Crystal record: Ag6In2SnSb (P-6m2)

This crystal was modelled from Ni6In2SnSb (P-6m2; itself made from Ni3InSb by substitution) by replacing Ni by Pd, then replacing Pd by Ag.

Structure relaxed by r2SCAN in the program VASP. Relaxed separately: PBEsol (VASP), the machine-learned potential SevenNet-0 and GAM (VASP).

Computing times, on virtual CPUs of a shared Intel Xeon server
Method | k-points | One run
r2SCAN (VASP) | 9×9×3 | 2.3 min on 6 CPUs
PBEsol (VASP) | 9×9×3 | 2.1 min on 2 CPUs
GAM (VASP) | 9×9×3 | 3.3 min on 2 CPUs
SevenNet-0 | n/a | under 1 s on 1 CPU
One run is the wall time to compute the 10-atom cell from scratch, at fixed geometry with those k-points, plus any analysis of its bands, orbitals and charges, which differs between methods.

A machine-learned potential finds that this structure, once disturbed, distorts and gains at least 16 meV per atom. GAM is a nonseparable gradient functional of the Minnesota family, made for molecules, including those with transition metals. The density of states is a broadened average over interpolated bands, and can be 20% or more from the value at the Fermi level itself.

The crystal is hexagonal (P-6m2). Its primitive cell in POSCAR format:
Ag6In2SnSb
1.0
4.6909 0 0
-2.3454 4.0624 0
0 0 11.5584
Ag In Sn Sb
6 2 1 1
Direct
0.3333 0.6667 0.1332
0.3333 0.6667 0.8668
0 0 0
0.3333 0.6667 0.6267
0.3333 0.6667 0.3733
0 0 0.5
0 0 0.7477
0 0 0.2523
0.6667 0.3333 0.5
0.6667 0.3333 0

Method | Formation energy (eV/atom) | Volume per atom (Å³) | Bulk modulus (GPa) | Density of states at E_F (states/eV per atom)
r2SCAN | 0.102 | 22.03 | n/a | 0.36
PBEsol | 0.073 | 21.20 | n/a | 0.37
SevenNet-0 | 0.044 | 22.72 | 65 | n/a
GAM | 0.151 | 24.38 | n/a | 0.39

It has no band gap in r2SCAN.

At 0 K, SevenNet-0 finds it unstable, with imaginary vibration at the zone centre (down to 28i cm⁻¹). In r2SCAN it is unstable against its elements.